Relaxed structures: TaMoS3Te

Sheets with different numbers of (001) layers were taken from layered TaMoS3Te, stacked as in the bulk. Indices refer to the conventional cell of the ordered crystal (P2/m). Each sheet stands free in vacuum, and its atoms and in-plane lattice relaxed.

A sheet of TaMoS3Te (P2/m), 1 layer, relaxed in r2SCAN+rVV10:
6
Lattice="5.8167 0 0 0 3.2332 0 0 0 16.6693" pbc="T T F"
S 0.944 1.617 6.526
S 3.811 0 6.587
Ta 4.859 1.617 8.033
Mo 1.845 0 8.096
S 0.907 1.617 9.599
Te 3.758 0 10.123

A sheet of TaMoS3Te (P2/m), 1 layer, relaxed in rVV10:
6
Lattice="5.8868 0 0 0 3.2842 0 0 0 16.6693" pbc="T T F"
S 0.956 1.642 6.503
S 3.855 0 6.57
Ta 4.916 1.642 8.029
Mo 1.866 0 8.095
S 0.917 1.642 9.619
Te 3.808 0 10.15

A sheet of TaMoS3Te (P2/m), 2 layers, relaxed in r2SCAN+rVV10:
12
Lattice="5.8101 0 0 0 3.2342 0 0 0 23.1882" pbc="T T F"
S 0.933 1.617 6.538
S 3.797 0 6.597
Ta 4.839 1.617 8.048
Mo 1.838 0 8.11
S 0.897 1.617 9.605
Te 3.749 0 10.145
Te 1.076 0 13.043
S 3.927 1.617 13.583
Mo 2.987 0 15.079
Ta 5.796 1.617 15.14
S 1.028 0 16.591
S 3.892 1.617 16.65

A sheet of TaMoS3Te (P2/m), 2 layers, relaxed in rVV10:
12
Lattice="5.8819 0 0 0 3.2869 0 0 0 23.1882" pbc="T T F"
S 0.953 1.643 6.511
S 3.851 0 6.576
Ta 4.905 1.643 8.041
Mo 1.867 0 8.104
S 0.916 1.643 9.618
Te 3.808 0 10.168
Te 1.076 0 13.02
S 3.968 1.643 13.57
Mo 3.017 0 15.084
Ta 5.861 1.643 15.148
S 1.034 0 16.612
S 3.932 1.643 16.677

A sheet of TaMoS3Te (P2/m), 3 layers, relaxed in r2SCAN+rVV10:
18
Lattice="5.8017 0 0 0 3.2186 0 0 0 29.7943" pbc="T T F"
S 0.938 1.609 6.529
S 3.798 0 6.582
Ta 4.839 1.609 8.041
Mo 1.842 0 8.104
S 0.901 1.609 9.602
Te 3.747 0 10.148
Te 1.066 0 13.05
S 3.911 1.609 13.591
Mo 2.97 0 15.096
Ta 5.771 1.609 15.158
S 1.012 0 16.624
S 3.87 1.609 16.67
S 5.77 1.609 19.637
S 2.825 0 19.684
Ta 3.872 1.609 21.147
Mo 0.863 0 21.211
S 5.727 1.609 22.723
Te 2.767 0 23.247

A sheet of TaMoS3Te (P2/m), 3 layers, relaxed in rVV10:
18
Lattice="5.8732 0 0 0 3.2702 0 0 0 29.7943" pbc="T T F"
S 0.951 1.635 6.5
S 3.844 0 6.558
Ta 4.897 1.635 8.031
Mo 1.865 0 8.097
S 0.912 1.635 9.614
Te 3.801 0 10.169
Te 1.084 0 13.019
S 3.97 1.635 13.57
Mo 3.018 0 15.093
Ta 5.856 1.635 15.158
S 1.037 0 16.639
S 3.928 1.635 16.688
S 5.829 1.635 19.624
S 2.847 0 19.675
Mo 0.861 0 21.22
Ta 3.906 1.635 21.152
S 5.785 1.635 22.752
Te 2.794 0 23.284
